Crystal record: K2MnCo2O4 (Cc)

The starting structure is that of Rb2Mn3O4 (C2/c), with the Mn on one of its sites replaced by Co, and Rb replaced by K.

VASP relaxed the atoms and the lattice in PBE+U, with PBE PAW potentials (O, K_sv, Mn_pv, Co), a 520 eV cutoff, Gaussian smearing of 0.05 eV, U = 3.9 eV on Mn d, U = 3.32 eV on Co d and 4×4×4 k-points along the computed cell's own vectors. r2SCAN was run once at that geometry, with no U, from the same starting spins. The spins are collinear and spin–orbit coupling is left out, so no moment has an orbital part. An atom's moment is the part within a sphere round it, so the atoms' moments needn't add up to the cell's. In a test, such moments on V to Ni lay typically 0.2 to 0.4 μB from measured ordered moments. In a test, a search of spin orders like the one below ended with antiparallel spins for three in four known antiferromagnets, and with parallel ones for seven in eight ferromagnets.

Computing times, on virtual CPUs of a shared server
Method | k-points | Work | Runs | Total CPU time
PBE+U (VASP) | 4×4×4 | 1 cell of 18 atoms, relaxed | 8 | 7.3 h
r2SCAN (VASP) | 4×4×4 | 1 cell of 18 atoms, fixed geometry | 1 | 2.8 h
A total includes any relaxation, mostly from another method's geometry, and further runs for band edges, spin states, other properties or references, whose cells and meshes can differ.

The relaxed crystal lies within 0.1 Å of the higher symmetry C2/c. In a test of crystals so near a higher symmetry, about one in twenty had stopped over 1 meV per atom short of its minimum. The PBE+U formation energy is against the pure elements, each relaxed by the same method but with no U on Mn or Co. It includes the fitted corrections of Wang et al. (2021) that the Materials Project uses: −0.687 eV for each O, −1.668 eV for each Mn and −1.638 eV for each Co. In a test on known compounds, such values lay typically 0.05 eV per atom from measured enthalpies, and over 0.18 in one case of ten. It doesn't show whether the crystal is stable against other compounds.

The crystal is monoclinic (Cc). Its 18-atom cell in extended XYZ format, in Å:
18
Lattice="7.5114 -3.1984 -0.1821 7.5114 3.1984 -0.1821 -1.3307 0 5.7845" pbc="T T T"
O 8.344 1.982 0.104
O 6.012 1.998 2.431
O 5.347 -1.998 5.324
O 7.679 -1.982 2.997
O 3.069 0.784 1.602
O 11.286 0.786 0.915
O 10.621 -0.786 3.808
O 2.404 -0.784 4.495
K 7.982 -0.726 5.461
K 5.042 -0.728 2.851
K 5.707 0.728 -0.041
K 8.648 0.726 2.569
Mn 7.186 -3.045 1.283
Mn 6.52 3.045 4.176
Co 2.762 -0.774 0.461
Co 11.593 -0.769 2.051
Co 10.928 0.769 4.944
Co 2.097 0.774 3.354

Spin moments in μB, in the same order of atoms:
PBE+U: 0.05 −0.04 0.04 −0.05 −0.04 0.04 −0.04 0.04 0.00 0.00 0.00 0.00 4.52 −4.52 2.59 −2.59 2.59 −2.59
r2SCAN: 0.06 −0.06 0.06 −0.06 −0.06 0.05 −0.05 0.06 0.00 0.00 0.00 0.00 4.37 −4.37 2.49 −2.50 2.50 −2.49

Net spin moment of the 18-atom cell: PBE+U gives 0.00 μB, r2SCAN gives 0.00 μB
Formation energy: PBE+U gives −1.530 eV/atom
Volume: PBE+U gives 15.36 Å³ per atom

In PBE+U the state given has antiparallel spins that cancel, and a gap at the computed k-points. Its spins started with sizes of 5 μB on Mn and 4 μB on Co. The crystal was first relaxed from a start with parallel spins, and two other patterns of signs were then tried at that geometry. The lower lay 62 meV per atom of Co or Mn below the first state, so it was relaxed in its turn and is the one given. The first had parallel spins, with a net moment of 22.00 μB for this cell. An order that wasn't tried may lie lower. The relaxation kept the symmetry of the atoms and their starting spins. Any distortions of under 0.02 Å were then averaged out. The crystal started in the space group C2/c and ended in Cc. That change may belong to this one state at 0 K, and need not be seen in a sample.